Relaxed structures: BaZn2GaP

In BaZn2GaP, one Ba atom in 5 was replaced by Cs or Eu. All runs used one cell of 25 atoms, in which the atoms and the lattice relaxed.

BaZn2GaP (I4mm), relaxed in optPBE-vdW (VASP):
{"group": "I4mm", "cell": {"a": 4.6, "c": 10.345}, "sites": [["Ba", "2a", 0, 0, 0.999], ["Ga", "2a", 0, 0, 0.6378], ["P", "2a", 0, 0, 0.3981], ["Zn", "4b", 0, 0.5, 0.25]]}

Cs substituting for Ba in BaZn2GaP (I4mm), 1 in 5, relaxed in r2SCAN (VASP):
{"group": "I4", "cell": {"a": 10.182, "c": 10.223}, "sites": [["Ba", "8c", 0.1022, 0.2998, 0.699], ["Cs", "2a", 0, 0, 0.1996], ["Ga", "2a", 0, 0, 0.5659], ["Ga", "8c", 0.0998, 0.3016, 0.0636], ["P", "2a", 0, 0, 0.8052], ["P", "8c", 0.1022, 0.3069, 0.305], ["Zn", "4b", 0, 0.5, 0.4459], ["Zn", "8c", 0.0956, 0.7987, 0.4502], ["Zn", "8c", 0.1005, 0.7984, 0.9481]]}

Cs substituting for Ba in BaZn2GaP (I4mm), 1 in 5, relaxed in PBEsol (VASP):
{"group": "I4", "cell": {"a": 10.061, "c": 10.081}, "sites": [["Ba", "8c", 0.1014, 0.2997, 0.6982], ["Cs", "2a", 0, 0, 0.2], ["Ga", "2a", 0, 0, 0.5664], ["Ga", "8c", 0.0996, 0.3013, 0.0649], ["P", "2a", 0, 0, 0.8067], ["P", "8c", 0.1023, 0.3057, 0.3073], ["Zn", "4b", 0, 0.5, 0.4453], ["Zn", "8c", 0.0983, 0.7994, 0.4481], ["Zn", "8c", 0.0999, 0.7999, 0.947]]}

Cs substituting for Ba in BaZn2GaP (I4mm), 1 in 5, relaxed in optPBE-vdW (VASP):
{"group": "I4", "cell": {"a": 10.347, "c": 10.408}, "sites": [["Ba", "8c", 0.1025, 0.2998, 0.7004], ["Cs", "2a", 0, 0, 0.2003], ["Ga", "2a", 0, 0, 0.5658], ["Ga", "8c", 0.0988, 0.3018, 0.0632], ["P", "2a", 0, 0, 0.8031], ["P", "8c", 0.1027, 0.308, 0.3024], ["Zn", "4b", 0, 0.5, 0.446], ["Zn", "8c", 0.0947, 0.7976, 0.4518], ["Zn", "8c", 0.1014, 0.7978, 0.9485]]}
